Relaxed structures: W2CSi

In W2CSi, every W atom was replaced by Nb or Mo. Each began in the structure of W2CSi, and the atoms and the lattice relaxed within its symmetry.

W2CSi (P-6m2), relaxed in PBE (VASP):
{"group": "P-6m2", "cell": {"a": 2.993, "c": 6.532}, "sites": [["C", "1e", "2/3", "1/3", 0], ["Si", "1f", "2/3", "1/3", 0.5], ["W", "2g", 0, 0, 0.2145]]}

W2CSi (P-6m2), relaxed in r2SCAN (our DFT code):
{"group": "P-6m2", "cell": {"a": 2.988, "c": 6.489}, "sites": [["C", "1e", "2/3", "1/3", 0], ["Si", "1f", "2/3", "1/3", 0.5], ["W", "2g", 0, 0, 0.2158]]}

Nb2CSi (P-6m2), relaxed in PBE (VASP):
{"group": "P-6m2", "cell": {"a": 3.038, "c": 7.055}, "sites": [["C", "1e", "2/3", "1/3", 0], ["Nb", "2g", 0, 0, 0.2031], ["Si", "1f", "2/3", "1/3", 0.5]]}

Nb2CSi (P-6m2), relaxed in r2SCAN (our DFT code):
{"group": "P-6m2", "cell": {"a": 3.023, "c": 7.025}, "sites": [["C", "1e", "2/3", "1/3", 0], ["Nb", "2g", 0, 0, 0.2027], ["Si", "1f", "2/3", "1/3", 0.5]]}

Mo2CSi (P-6m2), relaxed in PBEsol (our DFT code):
{"group": "P-6m2", "cell": {"a": 2.954, "c": 6.499}, "sites": [["C", "1e", "2/3", "1/3", 0], ["Mo", "2g", 0, 0, 0.2132], ["Si", "1f", "2/3", "1/3", 0.5]]}

Mo2CSi (P-6m2), relaxed in PBE (VASP):
{"group": "P-6m2", "cell": {"a": 2.982, "c": 6.533}, "sites": [["C", "1e", "2/3", "1/3", 0], ["Mo", "2g", 0, 0, 0.2135], ["Si", "1f", "2/3", "1/3", 0.5]]}

Nb2CSi (P-6m2), held on the lattice of W2CSi, relaxed in PBEsol (our DFT code):
{"group": "P-6m2", "cell": {"a": 2.969, "c": 6.502}, "sites": [["C", "1e", "2/3", "1/3", 0], ["Nb", "2g", 0, 0, 0.2086], ["Si", "1f", "2/3", "1/3", 0.5]]}

Nb2CSi (P-6m2), held on the lattice of W2CSi, relaxed in PBE (VASP):
{"group": "P-6m2", "cell": {"a": 2.993, "c": 6.532}, "sites": [["C", "1e", "2/3", "1/3", 0], ["Nb", "2g", 0, 0, 0.2096], ["Si", "1f", "2/3", "1/3", 0.5]]}

Nb2CSi (P-6m2), held on the lattice of W2CSi, relaxed in r2SCAN (our DFT code):
{"group": "P-6m2", "cell": {"a": 2.989, "c": 6.489}, "sites": [["C", "1e", "2/3", "1/3", 0], ["Nb", "2g", 0, 0, 0.2094], ["Si", "1f", "2/3", "1/3", 0.5]]}
